Relaxed structures: In5Ga2As3Sb4

In In5Ga2As3Sb4, every Sb atom was replaced by P or Bi. Each began in the structure of In5Ga2As3Sb4, and the atoms and the lattice relaxed within its symmetry.

In5Ga2As3Sb4 (R3m), relaxed in PBEsol (our DFT code):
{"group": "R3m", "cell": {"a": 4.399, "c": 75.614}, "sites": [["As", "3a", 0, 0, 0.5328], ["As", "3a", 0, 0, 0.6814], ["As", "3a", 0, 0, 0.8201], ["Ga", "3a", 0, 0, 0.1447], ["Ga", "3a", 0, 0, 0.7139], ["In", "3a", 0, 0, 0.0038], ["In", "3a", 0, 0, 0.2855], ["In", "3a", 0, 0, 0.4289], ["In", "3a", 0, 0, 0.5675], ["In", "3a", 0, 0, 0.8551], ["Sb", "3a", 0, 0, 0.1097], ["Sb", "3a", 0, 0, 0.2485], ["Sb", "3a", 0, 0, 0.3917], ["Sb", "3a", 0, 0, 0.9665]]}

In5Ga2As3Sb4 (R3m), relaxed in AM05 (SIESTA):
{"group": "R3m", "cell": {"a": 4.435, "c": 76.205}, "sites": [["As", "3a", 0, 0, 0.1798], ["As", "3a", 0, 0, 0.3187], ["As", "3a", 0, 0, 0.4671], ["Ga", "3a", 0, 0, 0.2861], ["Ga", "3a", 0, 0, 0.8553], ["In", "3a", 0, 0, 0.1448], ["In", "3a", 0, 0, 0.4324], ["In", "3a", 0, 0, 0.5711], ["In", "3a", 0, 0, 0.7145], ["In", "3a", 0, 0, 0.9964], ["Sb", "3a", 0, 0, 0.0337], ["Sb", "3a", 0, 0, 0.6083], ["Sb", "3a", 0, 0, 0.7515], ["Sb", "3a", 0, 0, 0.8904]]}

In5Ga2As3P4 (R3m), relaxed in r2SCAN (our DFT code):
{"group": "R3m", "cell": {"a": 4.147, "c": 71.338}, "sites": [["As", "3a", 0, 0, 0.5352], ["As", "3a", 0, 0, 0.6817], ["As", "3a", 0, 0, 0.8177], ["Ga", "3a", 0, 0, 0.1402], ["Ga", "3a", 0, 0, 0.716], ["In", "3a", 0, 0, 0.0013], ["In", "3a", 0, 0, 0.2867], ["In", "3a", 0, 0, 0.4283], ["In", "3a", 0, 0, 0.5721], ["In", "3a", 0, 0, 0.8547], ["P", "3a", 0, 0, 0.1071], ["P", "3a", 0, 0, 0.2509], ["P", "3a", 0, 0, 0.3923], ["P", "3a", 0, 0, 0.9656]]}

In5Ga2As3P4 (R3m), relaxed in PBEsol (our DFT code):
{"group": "R3m", "cell": {"a": 4.132, "c": 71.061}, "sites": [["As", "3a", 0, 0, 0.5352], ["As", "3a", 0, 0, 0.6817], ["As", "3a", 0, 0, 0.8177], ["Ga", "3a", 0, 0, 0.1402], ["Ga", "3a", 0, 0, 0.7161], ["In", "3a", 0, 0, 0.0013], ["In", "3a", 0, 0, 0.2868], ["In", "3a", 0, 0, 0.4282], ["In", "3a", 0, 0, 0.5721], ["In", "3a", 0, 0, 0.8547], ["P", "3a", 0, 0, 0.1071], ["P", "3a", 0, 0, 0.251], ["P", "3a", 0, 0, 0.3923], ["P", "3a", 0, 0, 0.9656]]}

In5Ga2As3Bi4 (R3m), relaxed in PBEsol (our DFT code):
{"group": "R3m", "cell": {"a": 4.466, "c": 77.543}, "sites": [["As", "3a", 0, 0, 0.5319], ["As", "3a", 0, 0, 0.6814], ["As", "3a", 0, 0, 0.8206], ["Bi", "3a", 0, 0, 0.1109], ["Bi", "3a", 0, 0, 0.2479], ["Bi", "3a", 0, 0, 0.3917], ["Bi", "3a", 0, 0, 0.9669], ["Ga", "3a", 0, 0, 0.1465], ["Ga", "3a", 0, 0, 0.7132], ["In", "3a", 0, 0, 0.0046], ["In", "3a", 0, 0, 0.285], ["In", "3a", 0, 0, 0.4289], ["In", "3a", 0, 0, 0.5657], ["In", "3a", 0, 0, 0.8548]]}

In5Ga2As3Bi4 (R3m), relaxed in AM05 (SIESTA):
{"group": "R3m", "cell": {"a": 4.51, "c": 78.046}, "sites": [["As", "3a", 0, 0, 0.1792], ["As", "3a", 0, 0, 0.3187], ["As", "3a", 0, 0, 0.4679], ["Bi", "3a", 0, 0, 0.0333], ["Bi", "3a", 0, 0, 0.6084], ["Bi", "3a", 0, 0, 0.7521], ["Bi", "3a", 0, 0, 0.8892], ["Ga", "3a", 0, 0, 0.2868], ["Ga", "3a", 0, 0, 0.8536], ["In", "3a", 0, 0, 0.145], ["In", "3a", 0, 0, 0.4341], ["In", "3a", 0, 0, 0.571], ["In", "3a", 0, 0, 0.715], ["In", "3a", 0, 0, 0.9956]]}

In5Ga2As3Bi4 (R3m), held on the lattice of In5Ga2As3Sb4, relaxed in r2SCAN (our DFT code):
{"group": "R3m", "cell": {"a": 4.418, "c": 75.961}, "sites": [["As", "3a", 0, 0, 0.5318], ["As", "3a", 0, 0, 0.6813], ["As", "3a", 0, 0, 0.8205], ["Bi", "3a", 0, 0, 0.1108], ["Bi", "3a", 0, 0, 0.2479], ["Bi", "3a", 0, 0, 0.3916], ["Bi", "3a", 0, 0, 0.9669], ["Ga", "3a", 0, 0, 0.1463], ["Ga", "3a", 0, 0, 0.7133], ["In", "3a", 0, 0, 0.0046], ["In", "3a", 0, 0, 0.2851], ["In", "3a", 0, 0, 0.429], ["In", "3a", 0, 0, 0.5659], ["In", "3a", 0, 0, 0.855]]}

In5Ga2As3Bi4 (R3m), held on the lattice of In5Ga2As3Sb4, relaxed in PBEsol (our DFT code):
{"group": "R3m", "cell": {"a": 4.399, "c": 75.591}, "sites": [["As", "3a", 0, 0, 0.5315], ["As", "3a", 0, 0, 0.6813], ["As", "3a", 0, 0, 0.8202], ["Bi", "3a", 0, 0, 0.1111], ["Bi", "3a", 0, 0, 0.2478], ["Bi", "3a", 0, 0, 0.3917], ["Bi", "3a", 0, 0, 0.967], ["Ga", "3a", 0, 0, 0.1469], ["Ga", "3a", 0, 0, 0.7134], ["In", "3a", 0, 0, 0.0047], ["In", "3a", 0, 0, 0.285], ["In", "3a", 0, 0, 0.4291], ["In", "3a", 0, 0, 0.5656], ["In", "3a", 0, 0, 0.8547]]}
